Crystal record: SrBaMg4Sb4 (P2/m)

SrBaMg4Sb4 was derived from SrYbMg4Sb4 (P2/m; itself made from YbMg2Bi2 by substitution) by replacing Yb by Ba.

Method
The geometry is from PBEsol (our DFT code, 420 eV cutoff) under symmetry constraints. Single-point runs followed with the hybrid HSE06 (VASP) and r2SCAN+rVV10 (VASP). Values from the machine-learned potential PET-OMat-S follow a separate relaxation.

Computing times, on virtual CPUs of a shared Intel Xeon (Granite Rapids) server
Method | k-points | One run
PBEsol (our DFT code) | 3×5×3 | 24 s on 1 CPU
r2SCAN+rVV10 (VASP) | 3×5×3 | not given
HSE06 (VASP) | 2×3×2 | not given
PET-OMat-S | n/a | under 1 s on 1 CPU
One run is the wall time to compute the 10-atom cell from scratch, at fixed geometry with those k-points, plus any analysis of its bands, orbitals and charges, which differs between methods.

The HSE06 k-mesh misses a band edge, which was reached by a step of 0.47 eV along the PBEsol bands.

Structure
The crystal is monoclinic (P2/m). Its primitive cell in POSCAR format:
SrBaMg4Sb4
1.0
7.9089 0 -0.0064
0 4.7328 0
-0.0074 0 8.1786
Mg Sr Sb Ba
4 1 4 1
Direct
0.3778 0 0.3339
0.6304 0.5 0.1681
0.3696 0.5 0.8319
0.6222 0 0.6661
0 0.5 0.5
0.745 0 0.3379
0.2644 0.5 0.1705
0.7356 0.5 0.8295
0.255 0 0.6621
0 0 0

Ba has 6 Sb at 3.42 to 3.45 Å; Sr has 6 Sb at 3.38 to 3.41 Å; Mg has 4 Sb at 2.86 to 2.90 Å.

Stability
At 0 K, PBEsol finds no imaginary vibration at the zone centre.

Properties
Property | Method and value
Band gap (eV) | PBEsol gives 0.79, HSE06 gives 1.39, r2SCAN+rVV10 gives 1.11
Formation energy (eV/atom) | PBEsol gives −0.773, PET-OMat-S gives −0.750
Volume per atom (Å³) | PBEsol gives 30.61, PET-OMat-S gives 32.02
Bulk modulus (GPa) | PBEsol gives 40, PET-OMat-S gives 37
Harmonic-mean hole mass (m_e) | PBEsol gives 0.22
Shear modulus (GPa) | PBEsol gives 26, PET-OMat-S gives 24

In PBEsol the gap is nearly direct; the valence edge is mainly Sb p.